Computed properties of TiNbMo2 (Imm2)

The starting structure is that of TiMo3 (Immm), with 1/3 of the Mo replaced by Nb in one ordered arrangement.

Structure relaxed by PBE in a DFT program. Relaxed separately: the machine-learned potential MACE-MPA-0.

Computing times, on virtual CPUs of a shared Intel Xeon (Granite Rapids) server
Method | k-points | One run
PBE | 12×12×12 | 2.7 min on 1 CPU
r2SCAN | 12×12×12 | 79 s on 2 CPUs
MACE-MPA-0 | n/a | under 1 s on 1 CPU
One run is the wall time to compute the 4-atom cell from scratch, at fixed geometry with those k-points, plus any analysis of its bands, orbitals and charges, which differs between methods.

The density of states is a broadened average over interpolated bands, and can be 20% or more from the value at the Fermi level itself. The Fermi velocity is from interpolated bands, which at times puts it 10 to 20% too low.

Property | Method and value
Formation energy (eV/atom) | PBE gives −0.126, MACE-MPA-0 gives −0.116
Volume per atom (Å³) | PBE gives 16.44, MACE-MPA-0 gives 16.39
Bulk modulus (GPa) | PBE gives 191, MACE-MPA-0 gives 207
Density of states at E_F (states/eV per atom) | PBE gives 0.88
Shear modulus (GPa) | PBE gives 66, MACE-MPA-0 gives 65
Debye temperature from elasticity (K) | PBE gives 369, MACE-MPA-0 gives 367
Highest phonon at Γ (cm⁻¹) | PBE gives 256, MACE-MPA-0 gives 246
Mean Fermi velocity (10⁵ m/s) | PBE gives 4.1

It has no band gap in PBE, and the states at the Fermi level are mainly Mo d and Ti d.

At 0 K, PBE finds no imaginary vibration at the zone centre.

The crystal is orthorhombic (Imm2). Its primitive cell in fractional coordinates:
a, b, c = 3.192, 4.474, 5.362 Å; α, β, γ = 114.66°, 107.32°, 90°
Ti 0.9944 0.4944 0.9888
Nb 0.7579 0.7579 0.5159
Mo 0.2413 0.2413 0.4826
Mo 0.5064 0.0064 0.0127